Relaxed structures: La2CoNiO6

Films of La2CoNiO6 with (11-20) faces were cut to different thicknesses. Each has the bulk's composition, and bare surfaces. The in-plane lattice was held at the bulk's, and all atoms relaxed.

La2CoNiO6 (R-3), spin-polarized, relaxed in r2SCAN:
{"group": "R-3", "cell": {"a": 5.477, "c": 13.098}, "sites": [["Co", "3b", 0, 0, 0.5], ["La", "6c", 0, 0, 0.2505], ["Ni", "3a", 0, 0, 0], ["O", "18f", 0.0112, 0.4498, 0.2491]]}

The (11-20) surface of La2CoNiO6 (R-3), 5.4 Å film, spin-polarized, relaxed in r2SCAN:
20
Lattice="5.3911 0.0105 0 -0.189 7.6831 0 0 0 18.1616" pbc="T T F"
O 4.249 0.01 6.699
O 0.869 3.858 6.787
La 5.319 1.95 7.721
La 5.198 5.721 7.706
Co 2.63 7.686 7.729
O 2.596 1.925 7.784
Ni 2.422 3.839 7.826
O 2.609 5.755 7.896
O 0.971 7.658 8.577
O 4.111 3.788 8.707
O 3.881 0.069 9.455
O 1.441 3.872 9.584
Ni 0.179 0.008 10.335
O 5.194 5.785 10.265
O 0.005 1.922 10.378
La 2.673 1.908 10.44
Co 5.174 3.855 10.432
La 2.606 5.819 10.455
O 1.543 7.672 11.374
O 3.743 3.848 11.462

The (11-20) surface of La2CoNiO6 (R-3), 5.4 Å film, spin-polarized, relaxed in PBEsol:
20
Lattice="5.3253 -0.0003 0 -0.2019 7.5996 0 0 0 18.1616" pbc="T T F"
O 4.071 7.536 6.714
O 0.891 3.856 6.762
O 2.589 1.885 7.394
La -0.039 1.905 7.573
La 5.156 5.66 7.739
Co 2.827 0.065 7.762
Ni 2.42 3.738 7.793
O 2.572 5.689 7.987
O 1.186 0.085 8.569
O 4.054 3.603 8.693
O 3.833 0.196 9.469
O 1.376 3.714 9.593
O 5.113 5.71 10.175
Ni 0.141 0.062 10.368
Co 5.06 3.735 10.4
La 2.529 5.739 10.423
La 2.601 1.895 10.588
O -0.027 1.914 10.767
O 3.614 3.863 11.447
O 1.469 7.543 11.4

The (11-20) surface of La2CoNiO6 (R-3), 8.1 Å film, spin-polarized, relaxed in r2SCAN:
30
Lattice="5.3911 0.0105 0 -0.189 7.6831 0 0 0 20.8743" pbc="T T F"
O 0.819 3.892 6.712
O 4.057 7.65 6.692
O 2.556 1.922 7.461
La 5.328 1.968 7.637
Co 2.807 0.043 7.696
Ni 2.417 3.81 7.721
La 5.199 5.71 7.722
O 2.584 5.746 7.884
O 1.169 0.054 8.611
O 4.08 3.702 8.724
O 3.813 0.139 9.409
O 1.437 3.764 9.409
O 5.207 5.771 10.231
Ni 0 0 10.437
Co -0.094 3.842 10.437
La 2.557 5.758 10.397
La 2.645 1.936 10.478
O -0.005 1.923 10.644
O 3.765 3.93 11.466
O 1.39 7.554 11.465
O 1.122 3.992 12.15
O 4.033 7.639 12.264
O 2.618 1.947 12.991
La 0.003 1.984 13.153
Ni 2.785 3.883 13.153
La -0.126 5.726 13.237
Co 2.395 7.651 13.178
O 2.646 5.772 13.413
O 1.145 0.043 14.182
O 4.383 3.801 14.163

The (11-20) surface of La2CoNiO6 (R-3), 8.1 Å film, spin-polarized, relaxed in PBEsol (doubtful):
30
Lattice="5.3253 -0.0003 0 -0.2019 7.5996 0 0 0 20.8743" pbc="T T F"
O 0.909 3.825 6.723
O 4.106 7.534 6.712
O 2.62 1.865 7.422
La -0.007 1.886 7.631
Co 2.844 0.037 7.748
La -0.141 5.641 7.708
Ni 2.447 3.726 7.763
O 2.582 5.682 7.908
O 1.191 0.062 8.655
O 4.123 3.589 8.805
O 3.81 0.18 9.404
O 1.442 3.674 9.427
O 5.124 5.679 10.13
Ni 0 0 10.437
Co -0.101 3.8 10.437
La 2.504 5.69 10.367
La 2.619 1.91 10.508
O -0.001 1.92 10.745
O 3.681 3.925 11.447
O 1.314 7.419 11.471
O 1 4.01 12.07
O 3.932 7.538 12.219
O 2.541 1.917 12.966
Ni 2.676 3.873 13.111
Co 2.28 7.563 13.126
La 5.264 1.958 13.166
La 5.13 5.713 13.244
O 2.503 5.735 13.452
O 1.017 0.066 14.162
O 4.214 3.774 14.151

The (11-20) surface of La2CoNiO6 (R-3), 10.9 Å film, spin-polarized, relaxed in PBEsol (doubtful):
40
Lattice="5.3253 -0.0003 0 -0.2019 7.5996 0 0 0 23.587" pbc="T T F"
O 0.947 3.811 6.734
O 4.182 7.522 6.742
O 2.665 1.838 7.445
La 0.032 1.874 7.667
La -0.087 5.645 7.731
Co 2.902 0.026 7.78
Ni 2.473 3.724 7.767
O 2.578 5.698 7.911
O 1.247 0.084 8.768
O 4.125 3.601 8.799
O 3.849 0.147 9.367
O 1.456 3.678 9.425
O 5.153 5.661 10.146
Co 5.223 3.791 10.421
La 2.539 5.683 10.411
Ni -0.144 7.586 10.428
La 2.636 1.889 10.482
O 0.006 1.917 10.677
O 3.69 3.913 11.545
O 1.392 7.4 11.591
O 0.967 3.999 11.996
O 3.995 7.486 12.042
O 2.556 1.882 12.91
La 5.251 1.91 13.104
Co 2.664 0.008 13.166
Ni 2.503 3.813 13.159
La 5.146 5.716 13.176
O 2.532 5.738 13.441
O 1.105 0.121 14.162
O 4.038 3.652 14.22
O 3.762 0.198 14.788
O 1.314 3.715 14.819
O 5.107 5.701 15.676
Ni 0.088 0.076 15.82
Co 4.985 3.774 15.807
La 2.53 1.925 15.92
La 2.447 5.755 15.856
O 5.222 1.961 16.142
O 3.503 3.877 16.845
O 1.413 7.589 16.853
